Relaxed structures: Hf3ZrO8

In Hf3ZrO8, every Zr atom was replaced by Ti, Ge, Nb or Sn. Each began in the structure of Hf3ZrO8, and the atoms and the lattice relaxed within its symmetry.

Hf3ZrO8 (Pm-3m), unstable to distortion according to a learned potential, relaxed in r2SCAN (VASP):
{"group": "Pm-3m", "cell": {"a": 5.048}, "sites": [["Hf", "3c", 0, 0.5, 0.5], ["O", "8g", 0.2512, 0.2512, 0.2512], ["Zr", "1a", 0, 0, 0]]}

Hf3ZrO8 (Pm-3m), unstable to distortion according to a learned potential, relaxed in PBEsol (Quantum ESPRESSO):
{"group": "Pm-3m", "cell": {"a": 5.039}, "sites": [["Hf", "3c", 0, 0.5, 0.5], ["O", "8g", 0.2508, 0.2508, 0.2508], ["Zr", "1a", 0, 0, 0]]}

Hf3ZrO8 (Pm-3m), unstable to distortion according to a learned potential, relaxed in PBE+U (VASP):
{"group": "Pm-3m", "cell": {"a": 5.084}, "sites": [["Hf", "3c", 0, 0.5, 0.5], ["O", "8g", 0.251, 0.251, 0.251], ["Zr", "1a", 0, 0, 0]]}

Hf3ZrO8 (Pm-3m), unstable to distortion according to a learned potential, relaxed in r2SCAN+rVV10 (VASP):
{"group": "Pm-3m", "cell": {"a": 5.039}, "sites": [["Hf", "3c", 0, 0.5, 0.5], ["O", "8g", 0.2512, 0.2512, 0.2512], ["Zr", "1a", 0, 0, 0]]}

Hf3TiO8 (Pm-3m), unstable to distortion according to a learned potential, relaxed in r2SCAN (VASP):
{"group": "Pm-3m", "cell": {"a": 4.982}, "sites": [["Hf", "3c", 0, 0.5, 0.5], ["O", "8g", 0.2468, 0.2468, 0.2468], ["Ti", "1a", 0, 0, 0]]}

Hf3TiO8 (Pm-3m), unstable to distortion according to a learned potential, relaxed in PBEsol (Quantum ESPRESSO):
{"group": "Pm-3m", "cell": {"a": 4.975}, "sites": [["Hf", "3c", 0, 0.5, 0.5], ["O", "8g", 0.2463, 0.2463, 0.2463], ["Ti", "1a", 0, 0, 0]]}

Hf3TiO8 (Pm-3m), unstable to distortion according to a learned potential, relaxed in PBE+U (VASP):
{"group": "Pm-3m", "cell": {"a": 5.031}, "sites": [["Hf", "3c", 0, 0.5, 0.5], ["O", "8g", 0.2474, 0.2474, 0.2474], ["Ti", "1a", 0, 0, 0]]}

Hf3TiO8 (Pm-3m), unstable to distortion according to a learned potential, relaxed in r2SCAN+rVV10 (VASP):
{"group": "Pm-3m", "cell": {"a": 4.973}, "sites": [["Hf", "3c", 0, 0.5, 0.5], ["O", "8g", 0.2467, 0.2467, 0.2467], ["Ti", "1a", 0, 0, 0]]}

Hf3GeO8 (Pm-3m), unstable to distortion according to a learned potential, relaxed in r2SCAN (VASP):
{"group": "Pm-3m", "cell": {"a": 4.981}, "sites": [["Ge", "1a", 0, 0, 0], ["Hf", "3c", 0, 0.5, 0.5], ["O", "8g", 0.2455, 0.2455, 0.2455]]}

Hf3GeO8 (Pm-3m), unstable to distortion according to a learned potential, relaxed in PBEsol (Quantum ESPRESSO):
{"group": "Pm-3m", "cell": {"a": 4.985}, "sites": [["Ge", "1a", 0, 0, 0], ["Hf", "3c", 0, 0.5, 0.5], ["O", "8g", 0.2459, 0.2459, 0.2459]]}

Hf3GeO8 (Pm-3m), unstable to distortion according to a learned potential, relaxed in PBE+U (VASP):
{"group": "Pm-3m", "cell": {"a": 5.032}, "sites": [["Ge", "1a", 0, 0, 0], ["Hf", "3c", 0, 0.5, 0.5], ["O", "8g", 0.2467, 0.2467, 0.2467]]}

Hf3GeO8 (Pm-3m), unstable to distortion according to a learned potential, relaxed in r2SCAN+rVV10 (VASP):
{"group": "Pm-3m", "cell": {"a": 4.971}, "sites": [["Ge", "1a", 0, 0, 0], ["Hf", "3c", 0, 0.5, 0.5], ["O", "8g", 0.2453, 0.2453, 0.2453]]}

Hf3NbO8 (Pm-3m), unstable to distortion according to a learned potential, relaxed in PBEsol (Quantum ESPRESSO):
{"group": "Pm-3m", "cell": {"a": 5.012}, "sites": [["Hf", "3c", 0, 0.5, 0.5], ["Nb", "1a", 0, 0, 0], ["O", "8g", 0.2491, 0.2491, 0.2491]]}

Hf3NbO8 (Pm-3m), unstable to distortion according to a learned potential, relaxed in PBE+U (VASP):
{"group": "Pm-3m", "cell": {"a": 5.057}, "sites": [["Hf", "3c", 0, 0.5, 0.5], ["Nb", "1a", 0, 0, 0], ["O", "8g", 0.2494, 0.2494, 0.2494]]}

Hf3NbO8 (Pm-3m), unstable to distortion according to a learned potential, relaxed in r2SCAN+rVV10 (VASP):
{"group": "Pm-3m", "cell": {"a": 5.012}, "sites": [["Hf", "3c", 0, 0.5, 0.5], ["Nb", "1a", 0, 0, 0], ["O", "8g", 0.2496, 0.2496, 0.2496]]}

Hf3SnO8 (Pm-3m), unstable to distortion according to a learned potential, relaxed in r2SCAN (VASP):
{"group": "Pm-3m", "cell": {"a": 5.048}, "sites": [["Hf", "3c", 0, 0.5, 0.5], ["O", "8g", 0.2505, 0.2505, 0.2505], ["Sn", "1a", 0, 0, 0]]}

Hf3SnO8 (Pm-3m), unstable to distortion according to a learned potential, relaxed in PBEsol (Quantum ESPRESSO):
{"group": "Pm-3m", "cell": {"a": 5.048}, "sites": [["Hf", "3c", 0, 0.5, 0.5], ["O", "8g", 0.2507, 0.2507, 0.2507], ["Sn", "1a", 0, 0, 0]]}

Hf3SnO8 (Pm-3m), unstable to distortion according to a learned potential, relaxed in PBE+U (VASP):
{"group": "Pm-3m", "cell": {"a": 5.094}, "sites": [["Hf", "3c", 0, 0.5, 0.5], ["O", "8g", 0.2511, 0.2511, 0.2511], ["Sn", "1a", 0, 0, 0]]}

Hf3SnO8 (Pm-3m), unstable to distortion according to a learned potential, relaxed in r2SCAN+rVV10 (VASP):
{"group": "Pm-3m", "cell": {"a": 5.038}, "sites": [["Hf", "3c", 0, 0.5, 0.5], ["O", "8g", 0.2504, 0.2504, 0.2504], ["Sn", "1a", 0, 0, 0]]}

Hf3GeO8 (Pm-3m), held on the lattice of Hf3ZrO8, relaxed in r2SCAN (VASP):
{"group": "Pm-3m", "cell": {"a": 5.048}, "sites": [["Ge", "1a", 0, 0, 0], ["Hf", "3c", 0, 0.5, 0.5], ["O", "8g", 0.2463, 0.2463, 0.2463]]}

Hf3GeO8 (Pm-3m), held on the lattice of Hf3ZrO8, relaxed in PBEsol (Quantum ESPRESSO):
{"group": "Pm-3m", "cell": {"a": 5.039}, "sites": [["Ge", "1a", 0, 0, 0], ["Hf", "3c", 0, 0.5, 0.5], ["O", "8g", 0.2466, 0.2466, 0.2466]]}

Hf3GeO8 (Pm-3m), held on the lattice of Hf3ZrO8, relaxed in PBE+U (VASP):
{"group": "Pm-3m", "cell": {"a": 5.084}, "sites": [["Ge", "1a", 0, 0, 0], ["Hf", "3c", 0, 0.5, 0.5], ["O", "8g", 0.2474, 0.2474, 0.2474]]}

Hf3GeO8 (Pm-3m), held on the lattice of Hf3ZrO8, relaxed in r2SCAN+rVV10 (VASP):
{"group": "Pm-3m", "cell": {"a": 5.039}, "sites": [["Ge", "1a", 0, 0, 0], ["Hf", "3c", 0, 0.5, 0.5], ["O", "8g", 0.2462, 0.2462, 0.2462]]}
